Relaxed structures: Co7Al

In Co7Al, one Co atom in 28 (next to 12 Co) was replaced by Ga, Rh or Ir. All runs used one cell of 32 atoms, in which the atoms and the lattice relaxed.

Ga substituting for Co (next to 12 Co) in Co7Al (Fm-3m), 1 in 28, spin-polarized, relaxed in r2SCAN:
{"group": "Pm-3m", "cell": {"a": 7.106}, "sites": [["Al", "1b", 0.5, 0.5, 0.5], ["Al", "3d", 0, 0, 0.5], ["Co", "3c", 0, 0.5, 0.5], ["Co", "12i", 0, 0.2529, 0.2529], ["Co", "12j", 0.2506, 0.2506, 0.5], ["Ga", "1a", 0, 0, 0]]}

Ga substituting for Co (next to 12 Co) in Co7Al (Fm-3m), 1 in 28, spin-polarized, relaxed in PBEsol:
{"group": "Pm-3m", "cell": {"a": 7.008}, "sites": [["Al", "1b", 0.5, 0.5, 0.5], ["Al", "3d", 0, 0, 0.5], ["Co", "3c", 0, 0.5, 0.5], ["Co", "12i", 0, 0.2541, 0.2541], ["Co", "12j", 0.2502, 0.2502, 0.5], ["Ga", "1a", 0, 0, 0]]}

Rh substituting for Co (next to 12 Co) in Co7Al (Fm-3m), 1 in 28, spin-polarized, relaxed in r2SCAN:
{"group": "Pm-3m", "cell": {"a": 7.108}, "sites": [["Al", "1b", 0.5, 0.5, 0.5], ["Al", "3d", 0, 0, 0.5], ["Co", "3c", 0, 0.5, 0.5], ["Co", "12i", 0, 0.2533, 0.2533], ["Co", "12j", 0.2508, 0.2508, 0.5], ["Rh", "1a", 0, 0, 0]]}

Rh substituting for Co (next to 12 Co) in Co7Al (Fm-3m), 1 in 28, spin-polarized, relaxed in PBEsol:
{"group": "Pm-3m", "cell": {"a": 7.003}, "sites": [["Al", "1b", 0.5, 0.5, 0.5], ["Al", "3d", 0, 0, 0.5], ["Co", "3c", 0, 0.5, 0.5], ["Co", "12i", 0, 0.2537, 0.2537], ["Co", "12j", 0.2505, 0.2505, 0.5], ["Rh", "1a", 0, 0, 0]]}

Ir substituting for Co (next to 12 Co) in Co7Al (Fm-3m), 1 in 28, spin-polarized, relaxed in r2SCAN:
{"group": "Pm-3m", "cell": {"a": 7.112}, "sites": [["Al", "1b", 0.5, 0.5, 0.5], ["Al", "3d", 0, 0, 0.5], ["Co", "3c", 0, 0.5, 0.5], ["Co", "12i", 0, 0.2534, 0.2534], ["Co", "12j", 0.2508, 0.2508, 0.5], ["Ir", "1a", 0, 0, 0]]}

Ir substituting for Co (next to 12 Co) in Co7Al (Fm-3m), 1 in 28, spin-polarized, relaxed in PBEsol:
{"group": "Pm-3m", "cell": {"a": 7.004}, "sites": [["Al", "1b", 0.5, 0.5, 0.5], ["Al", "3d", 0, 0, 0.5], ["Co", "3c", 0, 0.5, 0.5], ["Co", "12i", 0, 0.2535, 0.2535], ["Co", "12j", 0.2506, 0.2506, 0.5], ["Ir", "1a", 0, 0, 0]]}
